Relaxed structures from a DFT study of P on Ca's site in CaF2 (Fm-3m)

They can include metastable forms and reference structures, such as a clean host or a free molecule. Learned potentials proposed many of the starting structures, and made any amorphous part.

A periodic cell (Ca19F40P, charge -5), relaxed in r2SCAN:
60
Lattice="-2.7192 5.4383 8.1575 8.1575 5.4383 2.7192 -8.1575 5.4383 -2.7192" pbc="T T T"
F -6.403 7.037 -1.117
Ca -5.357 5.439 -0.023
Ca -2.606 8.438 0.139
Ca -2.638 2.404 0.152
P -0.954 10.865 0.806
F -1.306 4.091 1.116
F -1.267 6.773 1.184
F -4.073 4.08 1.267
F -4.046 6.777 1.262
F -4.312 9.566 1.281
F 1.263 4.075 1.401
F 3.953 4.123 1.366
F 3.954 6.749 1.381
F -6.723 6.764 1.45
F 1.302 6.799 1.366
F 1.763 9.275 1.609
F -2.45 8.5 2.499
Ca -0.14 2.446 2.575
Ca -2.609 5.42 2.558
Ca -0.126 8.416 2.597
Ca 2.55 5.429 2.698
Ca -5.33 8.143 2.686
Ca -2.759 10.872 2.766
F -4.011 6.698 3.925
F -9.338 9.362 3.889
F -1.274 4.133 3.974
F -1.294 6.719 3.98
F 3.831 6.707 4.037
F 1.303 4.025 4.121
F 1.29 6.855 4.096
F -6.727 9.544 4.101
F -4.149 9.525 4.098
F -4.12 12.227 4.139
F 1.423 9.546 4.173
F -1.227 9.585 4.332
F -1.222 12.167 4.311
F 5.698 7.812 5.2
Ca -2.664 8.114 5.269
Ca -2.647 13.63 5.312
Ca 0.008 5.443 5.429
Ca 2.831 8.167 5.42
Ca -5.309 10.873 5.526
Ca 0.146 10.879 5.544
F -4.414 7.246 6.34
F -1.176 6.993 6.592
F -3.741 9.63 6.636
F 4.168 9.6 6.653
F -3.833 12.181 6.734
F 1.446 6.772 6.805
F -6.544 9.481 6.805
F 1.518 9.497 6.846
F -6.573 12.254 6.788
F -1.116 9.589 6.941
F -1.178 12.217 6.888
F 1.489 12.262 6.85
Ca -2.609 10.88 8.105
Ca 0.08 8.115 8.162
Ca 2.79 10.886 8.245
Ca 0.073 13.636 8.162
F 3.762 9.113 9.066

A periodic cell (Ca38F78P, charge -5), relaxed in r2SCAN:
117
Lattice="-8.1575 5.4383 8.1575 -8.1575 -8.1575 5.4383 8.1575 5.4383 8.1575" pbc="T T T"
F -2.603 -2.469 2.542
Ca -2.868 -0.001 2.784
F -4.078 -4.144 4.092
F -4.227 -1.355 4.213
F 1.355 1.333 4.173
F -4.231 1.354 4.206
F -1.32 -1.283 4.259
F -1.326 1.288 4.276
Ca -2.712 -2.714 5.31
Ca -2.722 2.706 5.34
Ca -5.465 -5.462 5.429
Ca 2.721 2.719 5.424
Ca -5.487 0.009 5.495
Ca 0.032 0.002 5.501
F -6.649 3.932 6.617
F -4.067 -4.066 6.775
F -6.792 -3.999 6.766
F -6.786 -1.361 6.806
F -4.077 -1.376 6.832
F -1.368 -1.372 6.815
F -6.766 1.325 6.811
F -4.049 1.339 6.826
F 1.246 4.049 6.778
F -4.02 4.075 6.776
F -1.372 4.064 6.772
F 3.862 4.123 6.809
F -1.364 1.353 6.854
F 1.38 1.364 6.855
F -6.502 -6.547 7.039
Ca -8.379 -5.751 7.987
Ca -8.147 -0.041 8.141
Ca -5.452 2.738 8.141
Ca -5.439 -2.774 8.159
Ca -2.715 -0.04 8.186
Ca -0.035 2.7 8.169
P 7.022 5.437 8.9
F -9.466 1.354 9.323
F -1.295 -1.397 9.423
F -9.449 -4.059 9.517
F -6.762 -4.096 9.522
F -4.053 -4.073 9.516
F -9.52 -1.374 9.487
F -6.778 -1.413 9.502
F -4.079 -1.375 9.537
F -6.795 1.254 9.47
F -4.076 1.36 9.51
F -1.383 1.359 9.477
F 1.347 1.367 9.516
F -3.976 4.103 9.483
F -1.371 4.092 9.5
F 1.218 4.07 9.527
F 3.753 4.139 9.485
F -6.496 3.817 9.747
Ca -8.377 3.019 10.7
Ca -8.169 -2.741 10.819
Ca -10.845 0.115 10.787
Ca -5.441 0.028 10.871
Ca -0.005 0.017 10.894
Ca -2.717 2.713 10.88
Ca 2.78 2.709 10.879
Ca -5.467 5.439 10.854
Ca -0.039 5.47 10.87
Ca -2.707 -2.702 11.025
F -1.875 -0.769 11.758
F -1.175 1.628 12.081
F -12.178 -1.358 12.191
F -9.528 -1.357 12.175
F -6.902 -1.353 12.185
F -9.446 1.33 12.197
F -6.77 1.36 12.211
F -4.042 1.362 12.222
F 1.431 1.434 12.237
F -4.08 4.093 12.218
F 1.324 4.136 12.217
F -1.393 4.193 12.237
F -4.083 6.809 12.211
F -1.392 6.84 12.159
F 1.308 6.813 12.227
F -4.294 -1.381 12.268
F -6.819 4.1 12.299
Ca -10.866 -2.706 13.546
Ca -8.168 0.031 13.536
Ca -5.446 2.711 13.52
Ca -5.605 -2.716 13.569
Ca 0.03 2.741 13.568
Ca -2.721 5.473 13.606
Ca -0.014 8.174 13.6
Ca -2.745 -0.309 13.779
F -1.876 8.96 14.455
F -1.289 1.313 14.749
F -1.196 6.558 14.813
F -12.135 -1.362 14.913
F -9.527 -1.339 14.901
F -6.932 -1.325 14.946
F -9.534 1.371 14.863
F -6.821 1.361 14.903
F -4.181 1.401 14.889
F -6.758 4.067 14.95
F -4.061 4.065 14.92
F -4.068 6.802 14.937
F -4.405 -1.437 14.959
F -1.373 3.965 14.955
F -2.611 -0.219 16.158
Ca -2.691 2.537 16.241
Ca -10.875 0.035 16.292
Ca -5.4 0.018 16.32
Ca -8.145 2.717 16.267
Ca -5.399 5.418 16.299
Ca -2.731 8.465 16.482
F -9.467 1.393 17.523
F -6.791 1.382 17.59
F -6.779 4.086 17.601
F -4.033 4.062 17.623
F -4.157 6.751 17.616
F -4.117 1.408 17.706
Ca -5.47 2.747 19.053
F -6.666 4.246 20.228

A periodic cell (Ca19F40P, charge -4, atomic moments summing to 0.5 μB), relaxed in r2SCAN:
60
Lattice="-2.7192 5.4383 8.1575 8.1575 5.4383 2.7192 -8.1575 5.4383 -2.7192" pbc="T T T"
F -4.056 4.133 -1.311
F -6.653 6.872 -1.173
Ca -2.638 2.61 -0.087
Ca -5.463 5.388 0.005
Ca -2.731 8.192 -0.01
Ca 0.031 5.445 0.067
F -4.102 3.97 1.296
F -1.336 4.143 1.32
F -4.098 6.748 1.293
F -1.395 6.796 1.318
F 3.885 4.079 1.446
F -4.17 9.428 1.404
F 1.292 4.057 1.463
F -6.787 6.735 1.453
F 1.282 6.741 1.47
F 3.87 6.728 1.506
F -1.498 9.371 1.538
F 1.464 9.35 1.519
Ca -2.714 5.357 2.623
Ca -0.017 2.643 2.737
Ca -2.715 10.845 2.727
Ca 2.622 5.381 2.813
Ca -5.45 8.097 2.836
Ca -0.038 8.156 2.757
F -4.032 6.68 3.871
F -1.4 6.698 3.92
F -1.352 4.036 4.043
F -9.331 9.339 4.013
F -4.021 9.513 4.043
F 1.286 6.769 4.141
F -6.756 9.51 4.099
F -3.989 12.198 4.139
F 1.303 4.011 4.167
F 3.903 6.656 4.172
F -1.365 9.483 4.184
F 1.356 9.485 4.176
F -1.292 12.169 4.284
F 6.294 7.241 4.633
Ca -0.085 5.426 5.49
Ca -2.779 8.043 5.478
Ca 2.726 8.092 5.508
Ca -5.341 10.785 5.5
Ca -0.008 10.795 5.539
Ca -2.711 13.627 5.49
F -5.182 7.829 5.697
F -0.699 7.409 6.205
F 4.133 9.488 6.631
F -6.735 12.2 6.801
F 1.293 12.156 6.809
F 1.541 6.673 6.873
F 1.403 9.465 6.867
F -3.938 9.584 6.857
F -3.994 12.119 6.859
F -1.337 12.238 6.923
F -1.308 9.643 6.969
P -3.449 6.138 7.323
Ca -0.015 8.108 8.196
Ca 2.753 10.911 8.22
Ca 0.066 13.596 8.227
F 3.47 8.89 8.927

A periodic cell (Ca38F78P, charge -4, atomic moments summing to 0.5 μB), relaxed in r2SCAN:
117
Lattice="-8.1575 5.4383 8.1575 -8.1575 -8.1575 5.4383 8.1575 5.4383 8.1575" pbc="T T T"
P -0.074 0.55 1.298
F -2.011 -1.969 1.968
Ca -2.634 0.066 2.741
F -4.085 -4.093 4.093
F -4.08 -1.365 4.088
F 1.42 1.4 4.091
F -4.134 1.292 4.154
F -1.327 -1.329 4.28
F -1.265 1.317 4.313
Ca -5.539 -5.681 5.439
Ca -2.726 -2.727 5.422
Ca -2.719 2.684 5.386
Ca 2.722 2.687 5.44
Ca -5.443 -0.014 5.462
Ca 0.047 -0.003 5.52
F -6.699 3.825 6.631
F -3.937 4.01 6.726
F -6.742 -4.216 6.849
F -4.048 -4.049 6.808
F -6.774 -1.46 6.802
F -4.079 -1.367 6.806
F -6.817 1.231 6.776
F -4.078 1.338 6.825
F 1.329 4.052 6.8
F 4.013 4.061 6.775
F -1.359 -1.376 6.868
F -1.36 1.36 6.898
F 1.381 1.356 6.856
F -1.338 4.09 6.865
Ca -8.163 -0.075 8.131
Ca -5.427 -2.784 8.164
Ca -2.728 -0.014 8.183
Ca -0.021 2.725 8.2
Ca -5.392 2.851 8.172
Ca -8.301 -5.384 8.267
F -5.387 5.415 8.291
F -9.499 1.213 9.418
F 3.89 4.059 9.424
F -4.079 -4.09 9.534
F -9.519 -1.415 9.517
F -6.786 -1.449 9.522
F -4.085 -1.386 9.511
F -1.357 -1.383 9.487
F -6.862 1.162 9.455
F -4.062 1.326 9.526
F 1.352 1.351 9.538
F 1.318 4.073 9.537
F -6.807 -4.079 9.567
F -1.367 1.35 9.558
F -3.795 4.022 9.576
F -1.283 4.075 9.564
F -9.526 -4 9.653
F -6.144 3.346 10.166
Ca -5.541 5.386 10.701
Ca -10.85 0.025 10.845
Ca -8.171 -2.706 10.925
Ca -2.698 -2.719 10.947
Ca -5.448 0.026 10.861
Ca -0.038 -0.021 10.907
Ca -2.704 2.682 10.943
Ca 2.752 2.714 10.884
Ca -8.176 2.824 10.875
Ca -0.001 5.449 10.872
F -1.551 -1.196 12.093
F -4.166 -1.387 12.224
F -12.128 -1.289 12.172
F -9.503 -1.342 12.244
F -6.833 -1.344 12.235
F -9.508 1.363 12.231
F -6.817 1.357 12.237
F 1.375 4.1 12.234
F -1.357 6.793 12.218
F 1.363 6.789 12.215
F -4.055 1.311 12.261
F -1.329 1.403 12.289
F 1.378 1.403 12.261
F -4.064 4.071 12.26
F -1.33 4.095 12.261
F -4.043 6.8 12.289
F -6.813 4.132 12.406
Ca -11.004 -2.694 13.61
Ca -5.491 -2.739 13.563
Ca -8.167 0.009 13.591
Ca -5.438 2.717 13.551
Ca 0.05 2.706 13.584
Ca -2.731 5.419 13.599
Ca -0.016 8.143 13.62
Ca -2.602 -0.1 13.769
F -4.18 -1.479 14.878
F -6.834 -1.352 14.947
F -6.792 1.339 14.932
F -9.5 1.357 14.946
F -4.12 1.399 14.902
F -1.248 1.502 14.94
F -1.375 4.062 14.945
F -1.369 6.729 14.927
F -1.498 9.366 14.869
F -9.538 -1.353 14.952
F -6.769 4.05 15.011
F -4.079 4.067 14.968
F -4.091 6.768 14.984
F -12.221 -1.223 15.099
F -2.489 -0.237 16.124
Ca -10.867 0.026 16.344
Ca -5.343 -0.027 16.304
Ca -2.742 2.631 16.325
Ca -8.131 2.697 16.328
Ca -2.731 8.153 16.332
Ca -5.43 5.392 16.363
F -6.804 1.327 17.611
F -6.808 4.051 17.637
F -9.512 1.368 17.654
F -4.136 1.369 17.703
F -4.068 4.05 17.67
F -4.104 6.761 17.685
Ca -5.468 2.678 19.201
F -6.725 4.237 20.168

A periodic cell (Ca19F40P, charge +1), relaxed in r2SCAN:
60
Lattice="-2.7192 5.4383 8.1575 8.1575 5.4383 2.7192 -8.1575 5.4383 -2.7192" pbc="T T T"
F -6.864 6.575 -1.575
F -4.143 4.055 -1.359
F -4.142 6.821 -1.36
Ca -2.653 2.673 0.012
Ca 0.009 5.437 0.017
Ca -2.653 8.203 0.013
Ca -5.306 5.438 0.082
F 1.292 9.739 1.145
F -6.774 6.8 1.24
F -4.09 9.52 1.34
F 1.382 3.997 1.367
F -4.027 4.074 1.361
F -1.327 4.114 1.408
F -4.027 6.802 1.362
F -1.327 6.762 1.408
F 1.381 6.879 1.367
F -1.385 9.427 1.466
Ca 2.747 5.439 2.704
Ca -5.415 8.155 2.683
Ca -2.692 10.877 2.679
Ca -0.068 2.744 2.767
Ca -2.695 5.437 2.752
Ca -0.067 8.132 2.768
F -4.053 6.815 4.03
F 1.383 9.515 3.96
F 1.368 4.082 4.062
F 1.368 6.794 4.062
F 4.069 6.794 4.059
F -6.865 9.498 4.064
F -4.128 9.535 4.069
F -1.368 9.523 4.123
F -4.129 12.217 4.069
F -1.367 12.229 4.123
F -1.349 4.07 4.22
F -1.349 6.805 4.22
F 6.773 6.887 4.185
F -9.576 9.739 4.315
Ca 0.1 5.439 5.37
Ca -2.802 8.221 5.415
Ca 2.743 8.159 5.401
P -10.361 10.876 5.449
Ca -5.472 10.875 5.448
Ca 0.014 10.876 5.404
Ca -2.801 13.531 5.414
F -4.087 6.894 6.707
F 1.396 9.535 6.743
F 1.396 12.216 6.743
F 1.294 6.816 6.784
F -1.342 9.455 6.804
F 4.104 9.499 6.75
F -4.097 9.562 6.816
F -4.097 12.191 6.816
F -1.343 12.298 6.805
F -1.419 6.574 7.034
Ca 0.113 8.272 8.15
Ca 0.114 13.48 8.15
Ca 2.821 10.877 8.171
F 4.07 9.419 9.425
F 1.391 9.544 9.502
F 1.39 12.208 9.502

A periodic cell (Ca19F40P, charge +3), relaxed in HSE06:
60
Lattice="-2.7192 5.4383 8.1575 8.1575 5.4383 2.7192 -8.1575 5.4383 -2.7192" pbc="T T T"
F -7.332 5.933 -1.932
F -4.281 4.047 -1.289
F -4.384 6.796 -1.34
Ca -2.894 7.955 -0.046
Ca -2.761 2.825 0.139
Ca -5.356 5.426 0.15
F 0.85 9.116 0.795
F -6.803 6.845 1.123
F -1.105 10.135 1.133
F 1.419 3.869 1.331
F -1.33 7.044 1.287
F -3.912 9.47 1.313
F -1.339 4.345 1.439
F 1.513 6.679 1.386
F -4.074 4.099 1.507
F -4.085 6.757 1.481
Ca 2.81 5.347 2.71
Ca -5.435 8.215 2.703
Ca -2.766 10.993 2.694
Ca -0.09 2.879 2.794
Ca 0.045 7.98 2.785
Ca -2.733 5.451 2.862
F -1.35 9.508 3.834
F 1.363 9.489 3.861
F -1.349 6.772 4.015
F 4.014 6.786 4.011
F -4.14 9.569 4.035
F -4.106 12.217 4.034
F 1.424 4.129 4.093
F 1.389 6.777 4.093
F -6.96 9.469 4.095
F -1.366 12.21 4.112
F -1.365 4.07 4.293
F -4.071 6.845 4.284
F 6.633 7.147 4.278
F -9.764 10.136 4.279
Ca -2.627 8.316 5.332
Ca 0.019 10.888 5.265
Ca -2.757 13.417 5.343
Ca 0.051 5.554 5.433
Ca 2.72 8.105 5.421
Ca -5.527 10.786 5.418
F -1.191 7.148 6.569
F 1.36 9.538 6.621
F 1.37 12.196 6.645
F -1.375 9.783 6.689
F -4.228 12.117 6.741
F 1.429 6.786 6.835
F -4.133 9.307 6.796
F -1.386 12.483 6.842
F 4.079 9.487 6.986
F -3.545 5.926 7.341
F -3.555 14.547 7.34
Ca 0.048 8.263 7.989
Ca 2.639 10.867 7.977
Ca -2.717 10.922 8.142
P -2.716 15.716 8.144
Ca 0.178 13.393 8.172
F 1.567 9.488 9.416
F 1.666 12.236 9.468

A periodic cell (Ca19F40P, charge +2, net moment 1 μB), relaxed in HSE06:
60
Lattice="-2.7192 5.4383 8.1575 8.1575 5.4383 2.7192 -8.1575 5.4383 -2.7192" pbc="T T T"
P -8.103 5.574 -2.448
F -4.262 4.035 -1.327
F -4.279 6.799 -1.329
Ca -2.792 2.78 0.026
Ca -0.013 5.427 0.011
Ca -2.744 8.116 -0.019
Ca -5.354 5.441 0.137
F 1.099 1.285 0.64
F -6.796 6.84 1.175
F -1.342 6.64 1.325
F 1.456 6.906 1.338
F -4.174 9.484 1.332
F 1.334 4.001 1.39
F -4.056 4.074 1.351
F -1.398 3.899 1.458
F -4.075 6.769 1.477
F -1.582 9.257 1.487
F 0.853 10.102 1.483
Ca 2.756 5.41 2.705
Ca -0.071 8.112 2.709
Ca -5.446 8.159 2.724
Ca -2.779 10.746 2.732
Ca -2.716 5.422 2.785
Ca -0.047 2.873 2.916
F -1.361 6.777 3.957
F 1.418 6.8 4.029
F 4.232 6.767 4.038
F 1.387 9.493 3.983
F -4.094 12.141 4.045
F -1.403 12.248 3.997
F 1.355 4.134 4.116
F 7.182 6.38 4.129
F -6.97 9.492 4.085
F -4.152 9.475 4.087
F -1.349 9.529 4.097
F -4.059 6.771 4.302
F -1.366 4.094 4.361
F -9.813 10.308 4.631
Ca 0.002 10.908 5.337
Ca 0.068 5.58 5.415
Ca 2.743 8.107 5.389
Ca -2.645 8.228 5.391
Ca -5.51 10.827 5.438
Ca -2.861 13.488 5.381
F -0.992 7.24 6.412
F 4.088 9.447 6.709
F 1.392 9.525 6.683
F 1.389 12.175 6.703
F 1.481 6.791 6.827
F -4.127 9.322 6.817
F -1.356 9.777 6.798
F -4.156 12.073 6.782
F -1.362 12.518 6.768
F -3.398 6.506 7.268
Ca 0.08 8.289 8.029
Ca 2.757 10.721 8.085
Ca 0.173 13.425 8.122
F 3.993 9.347 9.402
F 1.332 9.542 9.463
F 1.634 12.222 9.45

A periodic cell (Ca19F40P, charge +1), relaxed in HSE06:
60
Lattice="-2.7192 5.4383 8.1575 8.1575 5.4383 2.7192 -8.1575 5.4383 -2.7192" pbc="T T T"
F -4.11 4.112 -1.339
F -4.11 6.766 -1.339
F -6.77 6.918 -1.244
Ca -2.85 2.852 0.009
Ca -5.558 5.44 -0.015
Ca -2.851 8.026 0.009
F -1.3 9.761 1.101
F -1.378 4.012 1.346
F 1.382 4.131 1.338
F 1.382 6.747 1.338
F -1.378 6.865 1.346
F -4.116 4.099 1.424
F -6.825 6.816 1.421
F -4.115 6.778 1.424
F -4.005 9.497 1.377
F 1.388 9.397 1.476
Ca 0.097 2.79 2.744
Ca 2.753 5.438 2.711
P 7.633 5.439 2.707
Ca 0.095 8.087 2.745
Ca -2.73 5.439 2.762
Ca -5.465 8.159 2.763
Ca -2.835 10.877 2.8
F 6.857 6.555 3.82
F -9.47 9.404 3.947
F -1.375 9.507 3.923
F -1.375 12.248 3.923
F -1.348 4.086 4.024
F -1.349 6.791 4.023
F 1.415 4.093 4.087
F 1.416 6.784 4.086
F 4.152 6.82 4.095
F -6.784 9.522 4.103
F -4.086 9.522 4.097
F 1.333 9.5 4.139
F -4.085 12.232 4.097
F -4.107 6.801 4.212
Ca -2.64 8.183 5.385
Ca -5.472 10.878 5.448
Ca -0.028 10.877 5.402
Ca -2.641 13.571 5.384
Ca -0.03 5.439 5.484
Ca 2.692 8.156 5.483
F -1.312 6.911 6.667
F -1.398 9.559 6.737
F -1.398 12.195 6.737
F 1.373 6.794 6.822
F -4.108 9.431 6.79
F 1.304 9.515 6.797
F 1.304 12.24 6.797
F -4.108 12.323 6.79
F 4.05 9.515 6.931
F -4.012 6.555 7.031
Ca -0.078 8.104 8.142
Ca -2.721 10.876 8.136
Ca 2.569 10.877 8.064
Ca -0.077 13.65 8.141
F 1.427 9.494 9.52
F 1.427 12.26 9.521
F 4.145 9.761 9.751

A periodic cell (Ca19F40P, net moment 1 μB), relaxed in HSE06:
60
Lattice="-2.7192 5.4383 8.1575 8.1575 5.4383 2.7192 -8.1575 5.4383 -2.7192" pbc="T T T"
F -4.22 4.054 -1.376
F -6.602 6.979 -1.168
Ca -2.651 2.623 0.027
Ca -0.017 5.441 0.003
Ca -2.701 8.156 -0.024
Ca -5.368 5.518 0.05
F 1.113 9.784 1.208
F -4.058 4.07 1.314
F -1.358 6.715 1.332
F -4.134 9.51 1.339
F -1.349 4.038 1.412
F 1.336 4.187 1.361
F -6.792 6.776 1.444
F -4.059 6.808 1.361
F 4.095 6.754 1.366
F 1.363 6.966 1.361
F -1.507 9.328 1.52
Ca 0.005 2.689 2.738
Ca -2.721 5.398 2.704
Ca 2.719 5.426 2.711
Ca -5.434 8.15 2.715
Ca -2.714 10.836 2.699
Ca -0.107 8.103 2.762
F 1.36 9.507 3.931
F -1.387 6.743 4.02
F -4.078 6.766 4.036
F -4.093 12.186 4.037
F 1.354 4.082 4.076
F 1.345 6.799 4.053
F 4.067 6.777 4.064
F -6.925 9.479 4.064
F -4.129 9.487 4.088
F -1.368 12.187 4.099
F -1.356 4.048 4.234
F 6.791 6.783 4.17
F -1.369 9.481 4.154
F -9.708 9.747 4.307
Ca 0.051 5.504 5.387
Ca 2.723 8.146 5.382
Ca -5.456 10.841 5.439
Ca -0.008 10.862 5.433
Ca -2.802 13.497 5.352
Ca -2.75 8.127 5.465
F -1.182 6.959 6.614
F -4.107 6.789 6.711
F 1.362 9.49 6.728
F 4.086 9.474 6.699
F 1.428 6.767 6.783
F -4.131 9.481 6.829
F -1.382 9.612 6.828
F -4.045 12.136 6.763
F -6.721 12.212 6.783
F 1.386 12.19 6.823
F -1.334 12.382 6.794
Ca 0 8.168 8.148
Ca 2.768 10.823 8.151
Ca 0.124 13.466 8.163
P -2.46 16.072 8.167
F 3.971 9.314 9.326
F 1.324 9.511 9.499

A periodic cell (Ca19F40P, charge -1), relaxed in HSE06:
60
Lattice="-2.7192 5.4383 8.1575 8.1575 5.4383 2.7192 -8.1575 5.4383 -2.7192" pbc="T T T"
F -6.661 6.945 -1.196
Ca -2.779 2.747 -0.008
Ca -5.49 5.44 -0.025
Ca -0.012 5.438 -0.003
Ca -2.774 8.137 -0.008
F 4.035 4.047 1.345
F -1.388 4.08 1.325
F -1.386 6.792 1.325
F -4.101 4.083 1.355
F 1.339 4.127 1.362
F -6.811 6.797 1.44
F -4.1 6.798 1.359
F 1.341 6.752 1.36
F -1.363 9.428 1.441
F -4.109 9.492 1.391
F 1.498 9.372 1.523
Ca 0.056 2.738 2.724
Ca -2.731 5.44 2.701
Ca 2.746 5.439 2.715
P 6.978 5.444 2.711
Ca 0.056 8.142 2.724
Ca -5.451 8.151 2.745
Ca -2.755 10.874 2.723
F -9.366 9.378 3.906
F -1.365 4.089 3.998
F -1.365 6.79 3.999
F 1.371 4.085 4.089
F -4.095 6.791 4.081
F 1.373 6.792 4.088
F 4.054 6.827 4.11
F 6.804 6.879 4.141
F -6.73 9.526 4.094
F -4.044 9.516 4.078
F -1.349 9.528 4.077
F -4.045 12.237 4.077
F -1.349 12.228 4.067
F 1.346 9.52 4.159
Ca -2.653 8.155 5.422
Ca -5.41 10.878 5.444
Ca -2.655 13.6 5.42
Ca -0.017 5.439 5.463
Ca 2.706 8.165 5.463
Ca -0.013 10.877 5.459
F -1.209 6.937 6.627
F -4.076 6.868 6.725
F 1.427 6.79 6.814
F -6.749 9.541 6.793
F -4.067 9.507 6.786
F 1.342 9.516 6.826
F 4.063 9.526 6.79
F -1.372 9.553 6.807
F -6.748 12.216 6.795
F -4.065 12.242 6.787
F -1.372 12.2 6.804
F 1.342 12.237 6.827
Ca -0.052 8.101 8.157
Ca 2.65 10.874 8.154
Ca -0.053 13.653 8.156
F 4.073 9.44 9.425
F 1.32 12.271 9.502

A periodic cell (Ca19F40P, charge -2, net moment 1 μB), relaxed in HSE06:
60
Lattice="-2.7192 5.4383 8.1575 8.1575 5.4383 2.7192 -8.1575 5.4383 -2.7192" pbc="T T T"
F -6.562 7.158 -1.011
Ca -5.465 5.48 -0.078
Ca -2.738 2.744 -0.03
Ca -2.699 8.245 -0.033
F -4.116 4.132 1.289
F -1.414 4.162 1.273
F 1.286 4.195 1.323
F -1.389 6.812 1.317
F 1.288 6.817 1.33
F -4.106 6.859 1.295
F -4.175 9.584 1.321
F 3.988 4.142 1.366
F 3.991 6.834 1.358
F -6.844 6.803 1.471
F -1.533 9.429 1.478
F 1.49 9.378 1.548
Ca -2.75 5.5 2.643
Ca -0.073 2.759 2.701
Ca 2.637 5.492 2.683
Ca -5.466 8.191 2.674
Ca -0.041 8.232 2.678
Ca -2.716 10.921 2.658
F -9.252 9.156 3.699
F -1.428 4.171 3.933
F 1.296 4.107 4.048
F -4.097 6.835 3.985
F 1.3 6.831 4.038
F 3.978 6.843 4.036
F -6.685 9.589 4.023
F -4.059 9.558 4.023
F -4.114 12.28 4.019
F -1.378 6.864 4.072
F -1.37 9.587 4.111
F 1.322 9.566 4.135
F -1.386 12.27 4.12
F 6.599 7.006 4.214
F -8.636 11.135 5.172
Ca -0.018 5.434 5.423
Ca -2.756 8.2 5.388
Ca 2.687 8.222 5.38
Ca -5.44 10.933 5.39
Ca -2.772 13.631 5.384
Ca -0.023 10.908 5.472
F -4.262 6.966 6.626
F 1.343 6.927 6.688
F -6.732 9.564 6.748
F -4.063 9.584 6.732
F 4.048 9.575 6.675
F -1.343 9.418 6.781
F 1.347 9.579 6.825
F -1.374 12.119 6.83
F -4.045 12.237 6.756
F -6.68 12.295 6.751
F 1.351 12.307 6.832
P -2.163 6.093 7.467
Ca -2.748 10.894 8.124
Ca 2.693 10.915 8.144
Ca 0.006 8.172 8.206
Ca -0.04 13.682 8.154
F 3.889 9.4 9.293

A periodic cell (Ca19F40P, charge -3), relaxed in HSE06:
60
Lattice="-2.7192 5.4383 8.1575 8.1575 5.4383 2.7192 -8.1575 5.4383 -2.7192" pbc="T T T"
F -6.619 6.95 -1.172
Ca -2.657 8.283 -0.094
Ca -5.407 5.446 -0.029
Ca -2.705 2.623 0.087
F -1.296 4.216 1.215
F -4.08 4.105 1.277
F -4.019 6.832 1.312
F -1.303 6.864 1.293
F 1.297 4.083 1.391
F 3.878 4.074 1.383
F -6.723 6.764 1.444
F 1.368 6.763 1.39
F 4.029 6.809 1.358
F -4.115 9.505 1.376
F 1.56 9.375 1.525
F -1.417 9.416 1.56
Ca -2.649 5.46 2.605
Ca -2.702 10.984 2.618
Ca -0.035 2.681 2.699
Ca 2.68 5.412 2.731
Ca -5.378 8.142 2.729
Ca 0.067 8.171 2.733
P 6.941 5.501 2.765
F -9.344 9.335 3.899
F -1.285 4.143 4.01
F -4.015 6.829 4.028
F -1.353 6.796 3.984
F -3.987 9.534 4.041
F 1.358 4.033 4.096
F 1.287 6.789 4.117
F 3.836 6.777 4.064
F -6.689 9.519 4.089
F -1.262 9.51 4.146
F -4.025 12.202 4.08
F 1.419 9.508 4.162
F -1.209 12.156 4.235
F 5.932 7.713 5
Ca -2.633 8.158 5.406
Ca -2.667 13.598 5.36
Ca 0.005 5.423 5.467
Ca 2.795 8.184 5.5
Ca -5.327 10.872 5.464
Ca 0.09 10.854 5.509
F -4.128 6.937 6.639
F -1.173 6.929 6.628
F 4.191 9.639 6.614
F -3.979 9.483 6.746
F 1.459 6.764 6.814
F -6.672 9.509 6.775
F -1.282 9.527 6.844
F 1.402 9.498 6.835
F -3.89 12.094 6.802
F -6.694 12.193 6.794
F -1.237 12.194 6.863
F 1.451 12.227 6.85
Ca -2.631 10.875 8.142
Ca 0.011 8.081 8.171
Ca 0.027 13.636 8.169
Ca 2.752 10.803 8.268
F 3.394 8.716 8.68

A periodic cell (Ca19F40P, charge -4, net moment 1 μB), relaxed in HSE06:
60
Lattice="-2.7192 5.4383 8.1575 8.1575 5.4383 2.7192 -8.1575 5.4383 -2.7192" pbc="T T T"
F -6.459 7.003 -1.197
Ca -5.382 5.439 -0.066
Ca -2.623 2.496 0.077
Ca -2.622 8.383 0.076
P -0.954 10.892 0.905
F -4.053 4.095 1.23
F -1.257 4.111 1.157
F -4.052 6.785 1.227
F -1.256 6.767 1.156
F 1.331 4.09 1.326
F 1.329 6.793 1.33
F -4.305 9.586 1.25
F -6.723 6.771 1.411
F 1.691 9.322 1.514
F -2.38 8.58 2.365
Ca -0.102 2.519 2.602
Ca -2.627 5.439 2.556
Ca -5.339 8.158 2.644
Ca -0.1 8.358 2.604
Ca 2.586 5.439 2.65
Ca -2.773 10.874 2.774
F -4.018 6.743 3.902
F -9.36 9.38 3.906
F 1.278 4.032 4.05
F -1.315 4.136 3.976
F -1.314 6.746 3.977
F 3.853 6.731 3.968
F -6.718 9.535 4.043
F 1.279 6.841 4.051
F -4.106 9.531 4.088
F 1.432 9.539 4.127
F -4.107 12.218 4.088
F -1.228 9.575 4.283
F -1.226 12.181 4.286
F 5.771 7.74 5.091
Ca -2.643 8.122 5.323
Ca -2.645 13.634 5.32
Ca -0.004 5.438 5.41
Ca 2.82 8.155 5.363
Ca -5.338 10.876 5.476
Ca 0.13 10.876 5.495
F -4.252 7.065 6.429
F -1.204 6.931 6.627
F 4.137 9.569 6.625
F -6.593 9.493 6.749
F -3.872 9.57 6.694
F -3.873 12.19 6.694
F -6.591 12.259 6.747
F 1.439 6.781 6.762
F 1.48 9.497 6.801
F 1.481 12.257 6.802
F -1.193 9.544 6.857
F -1.19 12.204 6.861
Ca 0.063 8.118 8.133
Ca -2.624 10.878 8.07
Ca 0.063 13.635 8.134
Ca 2.796 10.877 8.165
F 3.914 9.26 9.156
F 1.3 9.549 9.48
F 1.296 12.202 9.48
